Relaxed structures from a DFT study of Y on Pb's site in Pb2ZrTiO6 (R3m)

They can include metastable forms and reference structures, such as a clean host or a free molecule. Learned potentials proposed many of the starting structures, and made any amorphous part.

A periodic cell (O36Pb11Ti6YZr6, charge +1), relaxed in r2SCAN:
60
Lattice="5.7339 -6.621 -4.7477 -2.867 8.2762 -4.7477 5.7339 6.621 4.7477" pbc="T T T"
O 3.134 0.182 -7.736
O 4.114 2.627 -7.654
Ti 2.859 1.656 -6.257
O 4.369 0.921 -5.338
O 2.725 3.289 -5.304
O 4.427 5.674 -5.256
O 1.487 5.949 -5.266
O 7.377 6.183 -5.298
O 5.566 -1.767 -5.208
Pb 5.722 3.301 -4.807
Zr 5.707 0.001 -3.858
Zr 2.853 4.939 -3.865
Zr 8.612 4.996 -3.875
O 7.216 8.871 -2.952
O 3.023 -3.196 -2.896
O 5.896 1.766 -2.878
O 4.293 3.939 -2.858
O 6.984 4.288 -2.892
O 3.054 6.693 -2.855
O 4.14 9.199 -2.85
O 7.131 -1.018 -2.838
O 4.086 -0.68 -2.804
O 1.284 4.167 -2.803
O 1.398 8.842 -2.847
Pb 5.854 -3.261 -2.458
Pb 2.842 1.667 -2.466
Pb 8.616 1.662 -2.487
Pb 5.676 6.589 -2.501
Pb 0.015 6.678 -2.483
Ti 2.869 -1.667 -1.476
Ti 8.654 -1.618 -1.477
Ti 0.007 3.296 -1.487
Ti 5.735 3.301 -1.511
Ti 2.853 8.292 -1.491
O 10.219 2.082 -0.562
O 4.376 2.318 -0.563
O 7.262 2.647 -0.568
O 5.56 4.954 -0.574
O 7.258 7.311 -0.583
O 2.672 9.94 -0.554
O 4.411 12.182 -0.579
O 2.449 -0.069 -0.486
O 8.37 0 -0.546
O 1.429 2.454 -0.529
O 1.52 7.281 -0.532
O 4.339 7.586 -0.548
Pb 5.815 -0.045 -0.066
Pb 2.836 5.044 -0.05
Pb 8.571 4.988 -0.047
Pb 5.719 9.912 -0.047
Y 0.1 0.169 0.057
Zr 5.722 6.611 0.834
Zr 2.932 1.689 0.887
Zr 8.614 1.661 0.876
O 3.012 3.405 1.937
O 7.097 5.581 1.911
O 4.091 5.93 1.867
O 5.896 8.336 1.866
O 4.265 10.549 1.944
Pb 5.824 3.342 2.286

A periodic cell (O36Pb11Ti6YZr6, charge -1), relaxed in r2SCAN:
60
Lattice="5.7339 -6.621 -4.7477 -2.867 8.2762 -4.7477 5.7339 6.621 4.7477" pbc="T T T"
O 4.147 2.495 -7.689
Ti 2.858 1.647 -6.321
O 4.323 0.758 -5.368
O 7.329 5.93 -5.361
O 2.934 3.312 -5.324
O 1.486 5.774 -5.327
O 5.761 -1.735 -5.218
O 4.379 5.824 -5.248
Pb 2.905 -1.557 -4.833
Pb 5.734 3.318 -4.808
Pb 2.743 8.201 -4.789
Y 5.563 -6.346 -4.69
Zr 5.755 0 -3.897
Zr 2.843 4.917 -3.898
Zr 8.609 5.02 -3.91
O 8.621 6.848 -3.029
O 4.179 -0.791 -2.867
O 5.724 1.799 -2.933
O 4.399 4.14 -2.872
O 7.042 4.197 -2.892
O 2.834 6.692 -2.894
O 1.44 8.993 -2.864
O 4.162 9.045 -2.874
O 7.281 -0.771 -2.796
O 1.364 4.028 -2.831
O 7.231 9.121 -2.845
Pb 8.663 1.61 -2.454
Pb 5.664 6.482 -2.501
Pb 5.715 -3.338 -2.434
Pb 2.858 1.632 -2.429
Pb 0.052 6.677 -2.436
Ti 2.869 -1.65 -1.541
Ti 8.619 -1.64 -1.529
Ti -0.018 3.303 -1.529
Ti 5.746 3.283 -1.546
Ti 2.879 8.301 -1.528
O 1.311 2.147 -0.602
O 4.246 2.474 -0.608
O 7.16 2.453 -0.582
O 5.723 4.948 -0.559
O 1.431 7.41 -0.57
O 4.252 7.374 -0.575
O 7.239 7.355 -0.56
O 4.393 12.268 -0.552
O 2.89 -0.057 -0.51
O 8.874 0.025 -0.529
O 10.121 2.306 -0.502
O 2.866 9.917 -0.523
Pb 2.922 5.059 -0.068
Pb 5.652 10.015 -0.056
Zr 2.853 1.683 0.848
Zr 5.764 6.645 0.793
Zr 8.52 1.674 0.855
O 8.646 3.442 1.828
O 4.226 5.748 1.823
O 5.624 8.35 1.848
O 2.85 3.424 1.873
O 7.16 5.731 1.981
O 4.34 10.716 1.959
Pb 5.753 3.452 2.293

A periodic cell (O36Pb11Ti6YZr6, charge +1), relaxed in r2SCAN:
60
Lattice="5.7339 -6.621 -4.7477 -2.867 8.2762 -4.7477 5.7339 6.621 4.7477" pbc="T T T"
O 4.124 2.571 -7.62
Ti 2.867 1.647 -6.252
O 5.581 -1.691 -5.27
O 4.323 0.945 -5.294
O 2.707 3.289 -5.284
O 7.245 5.903 -5.321
O 1.514 5.963 -5.342
O 4.406 5.63 -5.246
Pb 2.912 -1.579 -4.837
Pb 5.684 3.301 -4.826
Zr 5.781 -0.027 -3.891
Zr 8.57 4.947 -3.864
Zr 2.844 4.977 -3.867
O 3.098 -3.159 -2.89
O 4.001 -0.51 -2.912
O 5.616 1.729 -2.864
O 0.323 1.768 -2.898
O 6.918 4.168 -2.891
O 1.167 4.329 -2.892
O 8.725 6.689 -2.855
O 1.441 8.921 -2.851
O 4.191 9.169 -2.855
O 7.118 -1.002 -2.765
O 4.076 3.778 -2.798
O 3.012 6.709 -2.831
O 7.145 8.905 -2.85
Pb 0.012 6.618 -2.469
Pb 5.727 6.766 -2.479
Pb 5.753 -3.327 -2.435
Pb 8.701 1.671 -2.448
Y 3.19 1.618 -2.343
Ti 2.852 -1.645 -1.509
Ti 8.598 -1.641 -1.483
Ti 0.09 3.289 -1.528
Ti 5.771 3.331 -1.495
Ti 2.859 8.3 -1.489
O 1.634 2.624 -0.681
O 2.733 0.066 -0.63
O 4.386 2.295 -0.554
O 10.176 2.289 -0.593
O 7.226 2.579 -0.576
O 2.74 9.944 -0.57
O 8.486 -0.033 -0.501
O 5.524 4.926 -0.539
O 7.257 7.293 -0.545
O 1.489 7.374 -0.513
O 4.362 7.592 -0.531
O 4.398 12.32 -0.517
Pb 2.935 4.965 -0.078
Pb 5.715 9.944 -0.084
Pb 5.786 0.028 -0.041
Zr 2.874 1.65 0.888
Zr 8.624 1.703 0.869
Zr 5.766 6.63 0.876
O 3.017 3.429 1.858
O 7.128 5.56 1.896
O 4.136 5.927 1.91
O 4.246 10.491 1.881
Pb 5.708 3.354 2.285
Pb 5.72 6.596 4.675

A periodic cell (O36Pb11Ti6YZr6, charge +1), relaxed in r2SCAN:
60
Lattice="5.7339 -6.621 -4.7477 -2.867 8.2762 -4.7477 5.7339 6.621 4.7477" pbc="T T T"
O 3.009 0.097 -7.605
O 4.112 2.615 -7.614
Ti 2.87 1.673 -6.259
O 4.351 1.013 -5.295
O 2.642 3.319 -5.296
O 1.503 6.021 -5.322
O 7.234 5.952 -5.295
O 5.554 -1.676 -5.244
O 4.404 5.659 -5.238
Pb 2.86 -1.574 -4.83
Pb 0.023 3.327 -4.821
Pb 5.733 3.32 -4.829
Zr 5.724 0.033 -3.867
Zr 2.854 4.989 -3.86
Zr 8.595 4.961 -3.855
O 3.129 -3.127 -2.889
O 3.961 -0.386 -2.882
O 0.525 1.748 -2.901
O 5.935 1.789 -2.882
O 4.068 3.699 -2.852
O 6.907 4.303 -2.875
O 1.199 4.35 -2.867
O 1.413 8.915 -2.865
O 7.139 8.935 -2.851
O 7.106 -0.981 -2.792
O 3.054 6.724 -2.824
O 4.146 9.252 -2.829
Pb 8.564 1.64 -2.461
Pb 0.051 6.691 -2.477
Pb 5.789 6.683 -2.488
Pb 5.722 -3.326 -2.446
Y 2.865 1.685 -2.345
Ti 2.837 -1.617 -1.501
Ti 8.587 -1.636 -1.471
Ti 5.718 3.31 -1.5
Ti 0.006 3.354 -1.498
Ti 2.883 8.309 -1.483
O 2.623 0.086 -0.618
O 4.353 2.277 -0.609
O 10.17 2.316 -0.581
O 1.591 2.672 -0.629
O 5.49 4.96 -0.57
O 7.27 7.29 -0.561
O 8.43 0.013 -0.516
O 7.2 2.649 -0.536
O 1.498 7.345 -0.546
O 4.359 7.655 -0.489
O 2.667 9.954 -0.547
O 4.388 12.319 -0.541
Pb 5.755 0.031 -0.054
Pb 2.854 5.01 -0.062
Zr 2.86 1.686 0.889
Zr 8.607 1.706 0.877
Zr 5.728 6.634 0.869
O 3.029 3.453 1.878
O 7.113 5.55 1.867
O 4.118 5.973 1.918
O 4.274 10.488 1.885
Pb 5.706 3.358 2.294
Pb 5.708 6.623 4.667

A periodic cell (O36Pb11Ti6YZr6, charge +1), relaxed in r2SCAN:
60
Lattice="5.7339 -6.621 -4.7477 -2.867 8.2762 -4.7477 5.7339 6.621 4.7477" pbc="T T T"
O 4.103 2.543 -7.612
Ti 2.874 1.632 -6.268
O 5.558 -1.716 -5.27
O 4.292 0.922 -5.3
O 2.659 3.27 -5.276
O 7.221 5.898 -5.312
O 1.499 5.963 -5.349
O 4.394 5.624 -5.245
Pb 5.74 3.263 -4.851
Pb 2.891 -1.599 -4.841
Zr 5.752 -0.037 -3.894
Zr 8.594 4.916 -3.878
Zr 2.855 4.962 -3.868
O 3.102 -3.179 -2.899
O 3.982 -0.517 -2.919
O 0.484 1.744 -2.915
O 5.634 1.732 -2.887
O 6.902 4.177 -2.897
O 1.156 4.344 -2.894
O 8.666 6.664 -2.862
O 1.41 8.918 -2.878
O 7.127 8.905 -2.865
O 7.106 -1.003 -2.771
O 4.042 3.771 -2.767
O 2.968 6.703 -2.823
O 4.15 9.181 -2.842
Pb 8.643 1.634 -2.465
Pb 0.069 6.626 -2.498
Pb 5.815 6.697 -2.498
Pb 5.698 -3.337 -2.435
Y 3.09 1.612 -2.378
Ti 2.814 -1.662 -1.515
Ti 8.57 -1.66 -1.481
Ti 0.061 3.285 -1.532
Ti 5.728 3.304 -1.509
Ti 2.881 8.269 -1.502
O 1.61 2.639 -0.659
O 2.694 0.061 -0.646
O 4.353 2.27 -0.574
O 10.161 2.263 -0.623
O 7.194 2.562 -0.58
O 7.22 7.268 -0.587
O 2.654 9.937 -0.587
O 8.464 -0.041 -0.505
O 5.504 4.916 -0.549
O 1.449 7.369 -0.538
O 4.329 7.605 -0.495
O 4.382 12.31 -0.517
Pb 5.733 0.01 -0.06
Pb 2.925 4.956 -0.086
Pb 5.767 9.907 -0.086
Zr 2.83 1.639 0.876
Zr 8.589 1.673 0.864
Zr 5.759 6.615 0.877
O 3.03 3.421 1.854
O 7.12 5.534 1.878
O 4.137 5.945 1.922
O 4.244 10.432 1.862
Pb 5.64 3.3 2.269
Pb 5.665 6.565 4.651

A periodic cell (O78Pb25Ti13YZr13, charge +1), relaxed in r2SCAN:
130
Lattice="11.4679 -3.3105 4.7477 8.6009 1.6552 -9.4954 2.867 8.2762 9.4954" pbc="T T T"
O 9.875 2.592 -7.608
Ti 8.589 1.642 -6.256
O 7.277 0.64 -5.314
O 12.933 0.753 -5.266
O 10.096 0.97 -5.326
O 8.417 3.261 -5.264
Pb 11.441 3.233 -4.818
Zr 11.456 -0.025 -3.864
Zr 17.205 -0.011 -3.864
Zr 8.6 4.967 -3.864
O 18.63 -1.017 -2.851
O 15.576 -0.723 -2.865
O 9.683 -0.477 -2.905
O 6.306 1.726 -2.886
O 11.455 1.732 -2.865
O 17.315 1.747 -2.864
O 12.656 4.19 -2.874
O 12.855 -1.018 -2.822
O 9.817 3.742 -2.809
Pb 11.495 6.705 -2.453
Pb 14.418 1.616 -2.443
Y 8.74 1.652 -2.339
Ti 14.339 -1.669 -1.475
Ti 5.786 3.301 -1.504
Ti 11.482 3.295 -1.485
Ti 17.209 3.321 -1.49
O 14.188 -0.02 -0.55
O 8.401 0.072 -0.638
O 4.466 2.292 -0.576
O 10.09 2.282 -0.572
O 15.825 2.35 -0.562
O 18.689 2.584 -0.572
O 7.364 2.651 -0.63
O 11.283 4.927 -0.56
O 12.96 7.317 -0.57
O 10.102 7.582 -0.566
O 2.702 -0.025 -0.534
O 12.926 2.557 -0.547
O 17.059 4.95 -0.54
Pb 5.728 -0.003 -0.051
Pb 11.501 0.033 -0.052
Pb 17.269 -0.002 -0.07
Pb 8.6 4.943 -0.056
Pb 14.35 4.955 -0.021
Zr 14.368 1.626 0.896
Zr 2.873 1.658 0.873
Zr 8.603 1.652 0.907
Zr 11.459 6.605 0.877
Zr 17.191 6.621 0.891
O 11.643 -1.571 1.903
O 15.783 0.524 1.874
O 4.288 0.63 1.895
O 10.046 0.632 1.893
O 6.99 0.905 1.873
O 12.761 0.892 1.889
O 18.411 1.017 1.859
O 3.038 3.406 1.884
O 8.743 3.411 1.892
O 14.485 3.38 1.893
O 20.23 3.408 1.882
O 7.172 5.627 1.908
O 12.899 5.593 1.88
O 18.635 5.607 1.884
O 9.877 5.891 1.909
O 15.591 5.868 1.891
O 11.644 8.369 1.863
Pb 8.564 -1.665 2.307
Pb 14.26 -1.616 2.29
Pb 5.722 3.305 2.312
Pb 11.5 3.324 2.31
Pb 17.243 3.303 2.29
Pb 8.6 8.224 2.305
Pb 14.315 8.287 2.287
Ti 5.713 -0.008 3.26
Ti 11.447 0.011 3.262
Ti 8.586 4.955 3.267
Ti 14.341 4.956 3.264
Ti 20.062 4.961 3.255
O 10.104 -0.942 4.206
O 7.215 -0.708 4.192
O 12.985 -0.702 4.189
O 11.344 1.644 4.206
O 17.092 1.616 4.203
O 5.583 1.66 4.185
O 7.225 4.023 4.211
O 12.973 3.996 4.189
O 18.699 4.023 4.184
O 15.82 4.25 4.205
O 4.358 4.267 4.195
O 10.092 4.254 4.209
O 8.465 6.617 4.201
O 14.166 6.606 4.215
O 19.91 6.619 4.188
Pb 8.574 1.663 4.72
Pb 14.299 1.67 4.705
Pb 5.737 6.616 4.712
Pb 11.422 6.632 4.668
Pb 17.208 6.605 4.723
Zr 5.692 3.291 5.641
Zr 11.454 3.333 5.642
Zr 17.201 3.292 5.632
Zr 8.616 8.281 5.644
O 7.144 2.297 6.638
O 12.891 2.277 6.628
O 9.866 2.56 6.64
O 15.598 2.578 6.643
O 5.869 5.052 6.63
O 11.695 5.09 6.638
O 17.359 5.063 6.63
O 4.277 7.25 6.633
O 9.972 7.153 6.621
O 7.013 7.552 6.657
Pb 11.473 0.009 7.032
Pb 14.357 4.902 7.041
Pb 8.538 5 7.033
Ti 14.329 1.636 8.008
Ti 5.726 6.633 8.007
Ti 11.443 6.632 7.992
O 12.972 0.672 8.947
O 14.163 3.3 8.934
O 7.219 5.9 8.94
O 12.969 5.979 8.917
O 15.858 5.647 8.951
O 10.118 5.703 8.968
O 18.716 5.929 8.972
Pb 11.465 3.322 9.456
Zr 14.321 4.989 10.363
O 12.728 4.232 11.366
O 8.732 6.7 11.417
Pb 14.347 4.963 14.195

A periodic cell (O36Pb11Ti6YZr6, charge +1), relaxed in r2SCAN:
60
Lattice="5.7339 -6.621 -4.7477 -2.867 8.2762 -4.7477 5.7339 6.621 4.7477" pbc="T T T"
O 4.099 2.624 -7.588
Ti 2.877 1.674 -6.243
O 4.326 1.033 -5.251
O 2.623 3.338 -5.284
O 1.487 6.034 -5.293
O 7.224 5.966 -5.275
O 5.556 -1.658 -5.234
O 4.395 5.673 -5.227
Pb 2.851 -1.57 -4.804
Pb 0.038 3.326 -4.81
Pb 5.751 3.32 -4.818
Zr 5.725 0.035 -3.854
Zr 2.869 4.996 -3.844
Zr 8.603 4.958 -3.839
O 3.123 -3.119 -2.867
O 3.97 -0.381 -2.857
O 0.515 1.768 -2.883
O 5.945 1.797 -2.865
O 6.901 4.318 -2.859
O 1.202 4.368 -2.852
O 1.412 8.93 -2.86
O 7.119 -0.964 -2.784
O 4.067 3.693 -2.842
O 3.027 6.733 -2.801
O 8.705 6.731 -2.837
O 7.129 8.956 -2.838
O 4.137 9.257 -2.808
Pb 0.102 6.658 -2.459
Pb 5.834 6.676 -2.482
Pb 5.699 -3.335 -2.431
Pb 8.548 1.628 -2.45
Y 2.855 1.678 -2.327
Ti 2.828 -1.61 -1.479
Ti 8.58 -1.626 -1.455
Ti 5.714 3.318 -1.482
Ti -0.001 3.352 -1.479
Ti 2.892 8.315 -1.469
O 2.617 0.099 -0.601
O 4.348 2.285 -0.599
O 10.167 2.337 -0.556
O 1.59 2.686 -0.611
O 5.485 4.972 -0.554
O 8.43 0.03 -0.505
O 7.192 2.66 -0.519
O 7.25 7.308 -0.547
O 1.485 7.365 -0.536
O 4.346 7.67 -0.457
O 2.657 9.972 -0.533
O 4.374 12.348 -0.513
Pb 5.742 0.037 -0.033
Pb 2.845 5.005 -0.049
Zr 2.849 1.687 0.907
Zr 8.59 1.713 0.895
Zr 5.723 6.64 0.884
O 3.037 3.462 1.892
O 7.119 5.574 1.881
O 4.123 5.978 1.942
O 4.277 10.504 1.908
Pb 5.688 3.359 2.311
Pb 5.689 6.619 4.68

A periodic cell (O78Pb25Ti13YZr13, charge +1), relaxed in r2SCAN:
130
Lattice="11.4679 -3.3105 4.7477 8.6009 1.6552 -9.4954 2.867 8.2762 9.4954" pbc="T T T"
O 9.859 2.602 -7.617
Ti 8.598 1.669 -6.257
O 7.266 0.685 -5.315
O 12.949 0.735 -5.293
O 10.103 1.004 -5.312
O 8.409 3.3 -5.306
Pb 11.474 3.263 -4.816
Zr 11.447 0.004 -3.859
Zr 17.191 0.017 -3.859
Zr 8.604 4.957 -3.862
O 18.623 -1.013 -2.87
O 15.578 -0.723 -2.871
O 9.71 -0.411 -2.87
O 6.234 1.732 -2.872
O 11.668 1.759 -2.876
O 17.337 1.769 -2.856
O 9.836 3.675 -2.864
O 6.976 4.277 -2.882
O 12.646 4.262 -2.873
O 12.865 -1.007 -2.842
Pb 14.327 1.614 -2.44
Pb 11.504 6.678 -2.444
Y 8.593 1.663 -2.335
Ti 14.331 -1.657 -1.476
Ti 5.749 3.321 -1.497
Ti 11.457 3.291 -1.493
Ti 17.19 3.321 -1.481
O 14.19 0.015 -0.569
O 8.384 0.082 -0.613
O 4.426 2.329 -0.576
O 10.072 2.273 -0.615
O 7.33 2.639 -0.618
O 18.687 2.597 -0.555
O 11.255 4.945 -0.583
O 12.942 7.332 -0.578
O 10.087 7.588 -0.554
O 2.709 -0.004 -0.538
O 15.83 2.389 -0.539
O 12.922 2.598 -0.533
O 17.081 4.971 -0.544
Pb 17.249 0.013 -0.066
Pb 5.721 0.009 -0.039
Pb 11.473 0.029 -0.044
Pb 14.339 4.938 -0.017
Pb 8.587 4.97 -0.04
Zr 14.358 1.638 0.9
Zr 2.866 1.672 0.882
Zr 8.594 1.668 0.915
Zr 11.458 6.614 0.88
Zr 17.186 6.632 0.894
O 11.603 -1.558 1.905
O 15.789 0.553 1.87
O 4.284 0.661 1.904
O 10.051 0.667 1.887
O 6.984 0.92 1.879
O 12.761 0.898 1.896
O 3.007 3.428 1.883
O 8.742 3.431 1.882
O 14.485 3.392 1.894
O 20.21 3.392 1.9
O 7.166 5.637 1.903
O 12.897 5.599 1.87
O 18.636 5.616 1.877
O 9.867 5.904 1.903
O 15.598 5.876 1.902
O 11.635 8.377 1.867
Pb 8.585 -1.652 2.32
Pb 14.233 -1.643 2.304
Pb 5.73 3.345 2.324
Pb 11.493 3.316 2.321
Pb 17.247 3.331 2.297
Pb 8.616 8.265 2.304
Pb 14.336 8.291 2.305
Ti 5.722 0.01 3.261
Ti 11.451 0.019 3.265
Ti 8.592 4.978 3.264
Ti 14.334 4.971 3.266
Ti 20.071 4.979 3.263
O 10.09 -0.916 4.198
O 7.213 -0.707 4.189
O 12.97 -0.701 4.184
O 17.095 1.638 4.196
O 5.576 1.663 4.205
O 11.342 1.666 4.206
O 7.221 4.041 4.207
O 12.963 4.02 4.184
O 18.686 4.051 4.192
O 4.36 4.273 4.186
O 10.09 4.268 4.202
O 15.809 4.259 4.209
O 8.471 6.633 4.2
O 14.159 6.622 4.213
O 19.924 6.64 4.176
Pb 8.597 1.686 4.729
Pb 14.307 1.683 4.718
Pb 5.725 6.638 4.717
Pb 17.191 6.634 4.721
Pb 11.427 6.664 4.674
Zr 5.704 3.308 5.648
Zr 17.2 3.322 5.636
Zr 11.463 3.352 5.647
Zr 8.597 8.29 5.637
O 12.904 2.331 6.641
O 9.875 2.59 6.64
O 15.602 2.583 6.636
O 5.857 5.082 6.624
O 11.686 5.14 6.614
O 17.341 5.076 6.65
O 10.01 7.237 6.619
O 4.293 7.295 6.634
O 7.162 2.341 6.653
O 7.013 7.553 6.658
Pb 11.462 0.02 7.044
Pb 14.352 4.914 7.051
Pb 8.543 4.989 7.054
Ti 14.329 1.654 8.012
Ti 5.721 6.637 8.014
Ti 11.435 6.65 7.998
O 14.198 3.325 8.934
O 10.096 5.729 8.946
O 7.207 5.901 8.943
O 12.965 5.991 8.914
O 12.971 0.709 8.961
O 15.841 5.691 8.955
O 18.705 5.945 8.969
Pb 11.439 3.294 9.47
Zr 14.309 4.99 10.368
O 12.727 4.221 11.371
O 8.72 6.723 11.397
Pb 14.323 4.967 14.203

A periodic cell (O36Pb11Ti6YZr6, charge +1), relaxed in r2SCAN:
60
Lattice="5.7339 -6.621 -4.7477 -2.867 8.2762 -4.7477 5.7339 6.621 4.7477" pbc="T T T"
O 4.176 2.496 -7.592
Ti 2.865 1.656 -6.245
O 5.62 -1.685 -5.29
O 2.788 3.309 -5.31
O 4.388 5.665 -5.258
O 7.228 5.819 -5.338
O 1.506 5.851 -5.349
O 4.223 0.861 -5.211
Pb 3.006 -1.549 -4.824
Pb 5.628 3.284 -4.794
Zr 5.873 -0.057 -3.895
Zr 2.844 4.946 -3.856
Zr 8.518 4.958 -3.864
O 4.194 -0.665 -2.868
O 5.594 1.682 -2.852
O 6.932 4.103 -2.891
O 1.182 4.249 -2.897
O 2.895 6.707 -2.852
O 7.184 8.978 -2.878
O 1.567 9.101 -2.85
O 7.232 -0.985 -2.785
O 1.624 -0.658 -2.793
O 4.126 3.78 -2.822
O 8.643 6.708 -2.846
O 4.285 9.04 -2.847
Pb 8.817 1.683 -2.478
Pb -0.052 6.49 -2.481
Pb 5.72 6.879 -2.505
Pb 5.741 -3.324 -2.399
Y 3.296 1.448 -2.346
Ti 2.851 -1.68 -1.486
Ti 8.602 -1.639 -1.488
Ti 0.105 3.257 -1.536
Ti 5.792 3.311 -1.488
Ti 2.853 8.256 -1.491
O 1.59 2.457 -0.741
O 2.982 0.02 -0.55
O 4.367 2.352 -0.559
O 10.141 2.367 -0.561
O 7.204 2.491 -0.584
O 7.159 7.415 -0.576
O 2.883 9.934 -0.56
O 8.617 -0.049 -0.501
O 5.602 4.885 -0.466
O 1.44 7.442 -0.545
O 4.301 7.469 -0.549
O 4.394 12.409 -0.472
Pb 3.068 4.933 -0.087
Pb 5.623 9.97 -0.093
Pb 5.739 -0.019 -0.039
Zr 8.602 1.734 0.846
Zr 2.855 1.613 0.87
Zr 5.807 6.617 0.87
O 3.042 3.404 1.834
O 5.693 8.427 1.824
O 8.7 3.491 1.864
O 4.214 5.845 1.904
O 4.256 10.655 1.917
Pb 5.562 3.202 2.273
Pb 5.672 6.605 4.684

A periodic cell (O36Pb11Ti6YZr6, charge +1), relaxed in r2SCAN:
60
Lattice="5.7339 -6.621 -4.7477 -2.867 8.2762 -4.7477 5.7339 6.621 4.7477" pbc="T T T"
O 4.327 2.318 -7.612
O 1.585 2.601 -7.593
Ti 2.884 1.725 -6.264
O 5.958 -1.62 -5.348
O 4.217 0.702 -5.305
O 3.054 3.303 -5.272
O 1.366 5.723 -5.276
O 7.131 5.726 -5.288
O 4.288 5.916 -5.266
Pb 2.944 -1.546 -4.813
Pb 5.699 3.331 -4.802
Zr 5.791 0.02 -3.88
Zr 2.88 5.049 -3.867
Zr 8.598 4.979 -3.872
O 4.407 -1.108 -2.896
O 1.816 -0.39 -2.891
O 1.582 3.756 -2.899
O 7.128 3.958 -2.868
O -1.189 4.339 -2.884
O 8.466 6.748 -2.884
O 4.361 8.954 -2.857
O 1.649 9.245 -2.861
O 7.364 -0.683 -2.832
O 5.313 1.707 -2.848
O 4.346 4.091 -2.827
O 2.74 6.732 -2.785
Pb 5.761 -3.219 -2.455
Pb 8.729 1.584 -2.476
Pb -0.084 6.663 -2.492
Pb 5.763 6.834 -2.484
Y 3.013 1.943 -2.34
Ti 8.651 -1.637 -1.481
Ti 2.907 -1.538 -1.504
Ti 0.057 3.341 -1.506
Ti 5.799 3.395 -1.483
Ti 2.875 8.299 -1.483
O 3.141 0.131 -0.63
O 1.452 2.373 -0.626
O 7.063 2.356 -0.555
O 4.222 2.665 -0.553
O 7.099 7.632 -0.591
O 3.08 10.009 -0.574
O 4.266 12.69 -0.562
O 8.782 0.037 -0.542
O 10.034 2.665 -0.535
O 5.879 4.981 -0.503
O 4.256 7.402 -0.528
O 1.4 7.685 -0.48
Pb 5.778 0.098 -0.076
Pb 5.738 9.977 -0.094
Pb 2.978 5.029 -0.042
Zr 2.901 1.701 0.894
Zr 8.633 1.751 0.862
Zr 5.819 6.689 0.887
O 2.754 3.466 1.89
O 8.376 3.497 1.874
O 4.359 5.705 1.919
O 5.506 8.428 1.872
Pb 5.781 3.299 2.29
Pb 5.751 6.632 4.663

A periodic cell (O78Pb25Ti13YZr13, charge +1), relaxed in r2SCAN:
130
Lattice="11.4679 -3.3105 4.7477 8.6009 1.6552 -9.4954 2.867 8.2762 9.4954" pbc="T T T"
O 10.047 2.304 -7.603
Ti 8.603 1.664 -6.252
O 9.91 0.707 -5.259
O 15.696 0.738 -5.299
O 7.079 1.015 -5.316
O 12.817 0.992 -5.275
O 8.77 3.312 -5.326
Pb 11.42 3.333 -4.828
Zr 11.475 0.009 -3.859
Zr 17.219 0.014 -3.87
Zr 8.604 4.975 -3.864
O 15.773 -0.995 -2.86
O 18.813 -0.729 -2.883
O 5.479 1.763 -2.887
O 7.333 3.676 -2.889
O 12.851 3.886 -2.88
O 10.154 4.158 -2.876
O 13.067 -0.714 -2.844
O 11.005 1.69 -2.821
O 17.049 1.764 -2.849
Pb 14.409 1.668 -2.44
Pb 11.466 6.719 -2.448
Y 8.656 1.743 -2.348
Ti 14.352 -1.645 -1.493
Ti 5.742 3.311 -1.508
Ti 11.466 3.334 -1.492
Ti 17.217 3.315 -1.48
O 2.995 0.004 -0.559
O 8.848 0.089 -0.63
O 7.134 2.281 -0.639
O 12.785 2.344 -0.555
O 4.274 2.605 -0.553
O 9.886 2.646 -0.595
O 15.687 2.634 -0.564
O 11.563 4.955 -0.56
O 12.829 7.57 -0.57
O 14.501 -0.004 -0.539
O 18.545 2.369 -0.515
O 9.976 7.37 -0.549
Pb 5.739 0.039 -0.059
Pb 11.481 0.036 -0.055
Pb 17.224 -0.033 -0.075
Pb 8.624 4.989 -0.037
Pb 14.371 4.987 -0.034
Zr 2.875 1.666 0.882
Zr 8.606 1.671 0.9
Zr 14.358 1.658 0.893
Zr 11.473 6.626 0.892
O 11.324 -1.544 1.902
O 7.161 0.648 1.87
O 12.928 0.669 1.913
O 4.46 0.933 1.9
O 10.221 0.949 1.877
O 16.016 0.975 1.875
O 2.692 3.419 1.887
O 8.427 3.429 1.881
O 14.22 3.417 1.886
O 19.926 3.392 1.911
O 10.027 5.632 1.9
O 15.785 5.631 1.872
O 7.324 5.912 1.919
O 13.072 5.879 1.887
O 18.819 5.893 1.857
O 11.328 8.379 1.892
Pb 14.355 -1.679 2.293
Pb 8.617 -1.642 2.311
Pb 5.729 3.321 2.313
Pb 11.473 3.299 2.316
Pb 17.137 3.387 2.287
Pb 8.594 8.27 2.298
Pb 14.368 8.295 2.296
Ti 5.73 0.016 3.261
Ti 11.484 0.013 3.262
Ti 8.6 4.974 3.27
Ti 14.325 4.984 3.258
Ti 20.064 4.974 3.261
O 12.837 -0.912 4.211
O 9.968 -0.682 4.185
O 17.412 1.632 4.178
O 5.881 1.674 4.18
O 11.612 1.675 4.209
O 4.221 4.022 4.191
O 9.959 4.009 4.181
O 15.713 4.031 4.177
O 7.099 4.266 4.21
O 12.851 4.274 4.214
O 18.578 4.296 4.207
O 8.772 6.62 4.238
O 14.476 6.638 4.176
O 20.201 6.643 4.176
Pb 8.593 1.675 4.709
Pb 14.283 1.674 4.721
Pb 5.758 6.623 4.712
Pb 17.22 6.627 4.709
Pb 11.499 6.684 4.683
Zr 5.702 3.299 5.638
Zr 17.206 3.305 5.627
Zr 11.451 3.357 5.649
Zr 8.624 8.296 5.635
O 10.01 2.339 6.647
O 15.753 2.316 6.635
O 7.301 2.568 6.638
O 13.034 2.585 6.649
O 5.583 5.057 6.636
O 11.209 5.142 6.615
O 17.046 5.073 6.618
O 12.956 7.174 6.613
O 7.198 7.265 6.649
O 4.468 7.53 6.62
O 10.381 7.909 6.611
Pb 11.512 0.01 7.039
Pb 8.572 4.91 7.034
Pb 14.386 4.995 7.031
Ti 14.339 1.679 8.008
Ti 5.747 6.622 8.006
Ti 11.501 6.667 7.99
O 12.84 0.937 8.949
O 8.736 3.332 8.931
O 14.46 3.311 8.949
O 12.807 5.706 8.95
O 18.571 5.673 8.932
O 15.71 5.911 8.924
O 9.955 6.031 8.911
O 7.08 5.682 8.958
Pb 11.506 3.32 9.465
Zr 8.623 5.006 10.366
Zr 14.35 4.998 10.372
O 12.919 3.949 11.37
O 8.416 6.726 11.406
Pb 14.349 4.964 14.2
